Relaxed structures: TiSn3S8

One point defect at a time was put into TiSn3S8: S vacancy (site 1 of 8); S-on-Sn antisite (site 3 of 3). The perfect cell has 48 atoms. Its lattice was held, and the atoms relaxed.

TiSn3S8 (P3m1), relaxed in LDA (SIESTA):
{"group": "P3m1", "cell": {"a": 3.585, "c": 22.276}, "sites": [["S", "1a", 0, 0, 0.3724], ["S", "1a", 0, 0, 0.8801], ["S", "1b", "1/3", "2/3", 0.2551], ["S", "1b", "1/3", "2/3", 0.4901], ["S", "1b", "1/3", "2/3", 0.7444], ["S", "1b", "1/3", "2/3", 0.998], ["S", "1c", "2/3", "1/3", 0.1336], ["S", "1c", "2/3", "1/3", 0.6257], ["Sn", "1a", 0, 0, 0.066], ["Sn", "1a", 0, 0, 0.5581], ["Sn", "1c", "2/3", "1/3", 0.8124], ["Ti", "1c", "2/3", "1/3", 0.3139]]}

A neutral S vacancy (site 1 of 8) in TiSn3S8 (P3m1), 48-atom cell, spin-polarized, relaxed in r2SCAN+D3(BJ) (our DFT code):
{"group": "P3m1", "cell": {"a": 7.207, "c": 23.649}, "sites": [["S", "1a", 0, 0, 0.8746], ["S", "1b", "1/3", "2/3", 0.1292], ["S", "1b", "1/3", "2/3", 0.62], ["S", "1c", "2/3", "1/3", 0.0037], ["S", "1c", "2/3", "1/3", 0.2455], ["S", "1c", "2/3", "1/3", 0.4951], ["S", "1c", "2/3", "1/3", 0.7493], ["S", "3d", 0.1607, 0.3215, 0.2658], ["S", "3d", 0.1658, 0.3317, 0.4952], ["S", "3d", 0.1667, 0.3334, 0.7493], ["S", "3d", 0.1673, 0.3346, 0.0033], ["S", "3d", 0.3316, 0.1658, 0.1285], ["S", "3d", 0.3342, 0.1671, 0.6206], ["S", "3d", 0.5, 0.0001, 0.8746], ["S", "3d", 0.5039, 0.0077, 0.3708], ["Sn", "1a", 0, 0, 0.0653], ["Sn", "1a", 0, 0, 0.5586], ["Sn", "1b", "1/3", "2/3", 0.812], ["Sn", "3d", 0.0001, 0.5001, 0.0663], ["Sn", "3d", 0.3334, 0.1667, 0.812], ["Sn", "3d", 0.5002, 0.0004, 0.5576], ["Ti", "1b", "1/3", "2/3", 0.319], ["Ti", "3d", 0.3775, 0.1888, 0.3085]]}

A neutral S vacancy (site 1 of 8) in TiSn3S8 (P3m1), 48-atom cell, spin-polarized, relaxed in rVV10 (our DFT code):
{"group": "P3m1", "cell": {"a": 7.345, "c": 23.444}, "sites": [["S", "1a", 0, 0, 0.8764], ["S", "1b", "1/3", "2/3", 0.1311], ["S", "1b", "1/3", "2/3", 0.6218], ["S", "1c", "2/3", "1/3", 0.0016], ["S", "1c", "2/3", "1/3", 0.2454], ["S", "1c", "2/3", "1/3", 0.4933], ["S", "1c", "2/3", "1/3", 0.7474], ["S", "3d", 0.1602, 0.3204, 0.2658], ["S", "3d", 0.1658, 0.3317, 0.4933], ["S", "3d", 0.1666, 0.3333, 0.7474], ["S", "3d", 0.1677, 0.3353, 0.0012], ["S", "3d", 0.3316, 0.1658, 0.1301], ["S", "3d", 0.3346, 0.1673, 0.6226], ["S", "3d", 0.5002, 0.0004, 0.8765], ["S", "3d", 0.5052, 0.0104, 0.3712], ["Sn", "1a", 0, 0, 0.0648], ["Sn", "1a", 0, 0, 0.5588], ["Sn", "1b", "1/3", "2/3", 0.8121], ["Sn", "3d", 0.0002, 0.5001, 0.0662], ["Sn", "3d", 0.3334, 0.1667, 0.812], ["Sn", "3d", 0.5001, 0.0003, 0.5577], ["Ti", "1b", "1/3", "2/3", 0.3226], ["Ti", "3d", 0.3742, 0.1871, 0.3076]]}

A neutral S vacancy (site 1 of 8) in TiSn3S8 (P3m1), 48-atom cell, spin-polarized, relaxed in r2SCAN+rVV10 (our DFT code):
{"group": "P3m1", "cell": {"a": 7.215, "c": 23.759}, "sites": [["S", "1a", 0, 0, 0.8743], ["S", "1b", "1/3", "2/3", 0.1288], ["S", "1b", "1/3", "2/3", 0.62], ["S", "1c", "2/3", "1/3", 0.0037], ["S", "1c", "2/3", "1/3", 0.2456], ["S", "1c", "2/3", "1/3", 0.4955], ["S", "1c", "2/3", "1/3", 0.7496], ["S", "3d", 0.1608, 0.3216, 0.2659], ["S", "3d", 0.1659, 0.3318, 0.4957], ["S", "3d", 0.1667, 0.3334, 0.7496], ["S", "3d", 0.1673, 0.3346, 0.0033], ["S", "3d", 0.3317, 0.1658, 0.128], ["S", "3d", 0.3342, 0.1671, 0.6206], ["S", "3d", 0.5, 0.0001, 0.8744], ["S", "3d", 0.5039, 0.0078, 0.3706], ["Sn", "1a", 0, 0, 0.0651], ["Sn", "1a", 0, 0, 0.5588], ["Sn", "1b", "1/3", "2/3", 0.812], ["Sn", "3d", 0.0001, 0.5001, 0.0661], ["Sn", "3d", 0.3334, 0.1667, 0.812], ["Sn", "3d", 0.5002, 0.0004, 0.5578], ["Ti", "1b", "1/3", "2/3", 0.3191], ["Ti", "3d", 0.3775, 0.1887, 0.3085]]}

A neutral S vacancy (site 1 of 8) in TiSn3S8 (P3m1), 48-atom cell, spin-polarized, relaxed in LDA (SIESTA):
{"group": "P3m1", "cell": {"a": 7.171, "c": 22.276}, "sites": [["S", "1a", 0, 0, 0.244], ["S", "1a", 0, 0, 0.4897], ["S", "1a", 0, 0, 0.7441], ["S", "1a", 0, 0, 0.9985], ["S", "1b", "1/3", "2/3", 0.8799], ["S", "1c", "2/3", "1/3", 0.1347], ["S", "1c", "2/3", "1/3", 0.625], ["S", "3d", 0.0021, 0.501, 0.4899], ["S", "3d", 0.0132, 0.5066, 0.2633], ["S", "3d", 0.1659, 0.3318, 0.6258], ["S", "3d", 0.1681, 0.3362, 0.1335], ["S", "3d", 0.3241, 0.1621, 0.3735], ["S", "3d", 0.3331, 0.1666, 0.8799], ["S", "3d", 0.5001, 0.0002, 0.7441], ["S", "3d", 0.5012, 0.0025, 0.9979], ["Sn", "1b", "1/3", "2/3", 0.0644], ["Sn", "1b", "1/3", "2/3", 0.559], ["Sn", "1c", "2/3", "1/3", 0.8123], ["Sn", "3d", 0.1666, 0.3333, 0.8121], ["Sn", "3d", 0.333, 0.1665, 0.5576], ["Sn", "3d", 0.3335, 0.1667, 0.0665], ["Ti", "1c", "2/3", "1/3", 0.3191], ["Ti", "3d", 0.146, 0.292, 0.3089]]}

A neutral S-on-Sn antisite (site 3 of 3) in TiSn3S8 (P3m1), 48-atom cell, relaxed in r2SCAN+D3(BJ) (our DFT code) (doubtful: the cells may differ in a second way, such as a distortion that only some of them made, so their differences needn't come from the stated change):
{"group": "P3m1", "cell": {"a": 7.207, "c": 23.649}, "sites": [["S", "1a", 0, 0, 0.0038], ["S", "1a", 0, 0, 0.2593], ["S", "1a", 0, 0, 0.4956], ["S", "1a", 0, 0, 0.748], ["S", "1b", "1/3", "2/3", 0.3703], ["S", "1b", "1/3", "2/3", 0.5577], ["S", "1b", "1/3", "2/3", 0.8737], ["S", "1c", "2/3", "1/3", 0.1291], ["S", "1c", "2/3", "1/3", 0.6196], ["S", "3d", 0.0126, 0.5063, 0.4967], ["S", "3d", 0.1667, 0.3334, 0.129], ["S", "3d", 0.1728, 0.3457, 0.6187], ["S", "3d", 0.3322, 0.1661, 0.3708], ["S", "3d", 0.3328, 0.1664, 0.8737], ["S", "3d", 0.5, 0.0001, 0.0038], ["S", "3d", 0.5002, 0.0003, 0.7485], ["S", "3d", 0.5008, 0.0015, 0.2589], ["Sn", "1b", "1/3", "2/3", 0.0664], ["Sn", "1c", "2/3", "1/3", 0.8112], ["Sn", "3d", 0.1667, 0.3335, 0.811], ["Sn", "3d", 0.3333, 0.1667, 0.0665], ["Sn", "3d", 0.3334, 0.1667, 0.5577], ["Ti", "1c", "2/3", "1/3", 0.3218], ["Ti", "3d", 0.1701, 0.3403, 0.3125]]}

A neutral S-on-Sn antisite (site 3 of 3) in TiSn3S8 (P3m1), 48-atom cell, relaxed in rVV10 (our DFT code) (doubtful: the cells may differ in a second way, such as a distortion that only some of them made, so their differences needn't come from the stated change):
{"group": "P3m1", "cell": {"a": 7.345, "c": 23.444}, "sites": [["S", "1a", 0, 0, 0.3709], ["S", "1a", 0, 0, 0.5583], ["S", "1a", 0, 0, 0.8756], ["S", "1b", "1/3", "2/3", 0.1307], ["S", "1b", "1/3", "2/3", 0.6219], ["S", "1c", "2/3", "1/3", 0.0015], ["S", "1c", "2/3", "1/3", 0.2593], ["S", "1c", "2/3", "1/3", 0.4942], ["S", "1c", "2/3", "1/3", 0.746], ["S", "3d", 0.1605, 0.3211, 0.4952], ["S", "3d", 0.1668, 0.3335, 0.0015], ["S", "3d", 0.1669, 0.3338, 0.7467], ["S", "3d", 0.167, 0.334, 0.2579], ["S", "3d", 0.3222, 0.1611, 0.6214], ["S", "3d", 0.3334, 0.1667, 0.1305], ["S", "3d", 0.5003, 0.0005, 0.3713], ["S", "3d", 0.5004, 0.0008, 0.8756], ["Sn", "1a", 0, 0, 0.066], ["Sn", "1b", "1/3", "2/3", 0.8114], ["Sn", "3d", 0.3331, 0.1666, 0.811], ["Sn", "3d", 0.5, 0, 0.0661], ["Sn", "3d", 0.5001, 0.0002, 0.5583], ["Ti", "1b", "1/3", "2/3", 0.3251], ["Ti", "3d", 0.3221, 0.1611, 0.3111]]}

A neutral S-on-Sn antisite (site 3 of 3) in TiSn3S8 (P3m1), 48-atom cell, relaxed in r2SCAN+rVV10 (our DFT code) (doubtful: the cells may differ in a second way, such as a distortion that only some of them made, so their differences needn't come from the stated change):
{"group": "P3m1", "cell": {"a": 7.215, "c": 23.759}, "sites": [["S", "1a", 0, 0, 0.0038], ["S", "1a", 0, 0, 0.2596], ["S", "1a", 0, 0, 0.4961], ["S", "1a", 0, 0, 0.7482], ["S", "1b", "1/3", "2/3", 0.3703], ["S", "1b", "1/3", "2/3", 0.558], ["S", "1b", "1/3", "2/3", 0.8734], ["S", "1c", "2/3", "1/3", 0.1286], ["S", "1c", "2/3", "1/3", 0.6196], ["S", "3d", 0.0124, 0.5062, 0.4971], ["S", "3d", 0.1667, 0.3334, 0.1286], ["S", "3d", 0.1728, 0.3456, 0.6188], ["S", "3d", 0.3322, 0.1661, 0.3707], ["S", "3d", 0.3328, 0.1664, 0.8734], ["S", "3d", 0.5, 0.0001, 0.0037], ["S", "3d", 0.5002, 0.0003, 0.7486], ["S", "3d", 0.5007, 0.0015, 0.2592], ["Sn", "1b", "1/3", "2/3", 0.0661], ["Sn", "1c", "2/3", "1/3", 0.8112], ["Sn", "3d", 0.1667, 0.3335, 0.8109], ["Sn", "3d", "1/3", "1/6", 0.0662], ["Sn", "3d", 0.3334, 0.1667, 0.5579], ["Ti", "1c", "2/3", "1/3", 0.3218], ["Ti", "3d", 0.1701, 0.3402, 0.3127]]}

A neutral S-on-Sn antisite (site 3 of 3) in TiSn3S8 (P3m1), 48-atom cell, relaxed in LDA (SIESTA) (doubtful: the cells may differ in a second way, such as a distortion that only some of them made, so their differences needn't come from the stated change):
{"group": "P3m1", "cell": {"a": 7.171, "c": 22.276}, "sites": [["S", "1a", 0, 0, 0.3733], ["S", "1a", 0, 0, 0.5584], ["S", "1a", 0, 0, 0.8786], ["S", "1b", "1/3", "2/3", 0.1339], ["S", "1b", "1/3", "2/3", 0.625], ["S", "1c", "2/3", "1/3", 0.2573], ["S", "1c", "2/3", "1/3", 0.4908], ["S", "1c", "2/3", "1/3", 0.742], ["S", "1c", "2/3", "1/3", 0.998], ["S", "3d", 0.1586, 0.3173, 0.4925], ["S", "3d", 0.1668, 0.3336, 0.9979], ["S", "3d", 0.1672, 0.3344, 0.7432], ["S", "3d", 0.1681, 0.3362, 0.2562], ["S", "3d", 0.3187, 0.1593, 0.6241], ["S", "3d", 0.3334, 0.1667, 0.1336], ["S", "3d", 0.5007, 0.0015, 0.8788], ["S", "3d", 0.5009, 0.0017, 0.3738], ["Sn", "1a", 0, 0, 0.0659], ["Sn", "1b", "1/3", "2/3", 0.8117], ["Sn", "3d", 0.3332, 0.1666, 0.8107], ["Sn", "3d", 0.5, 0, 0.066], ["Sn", "3d", 0.5, 0, 0.5582], ["Ti", "1b", "1/3", "2/3", 0.3238], ["Ti", "3d", 0.324, 0.162, 0.3121]]}
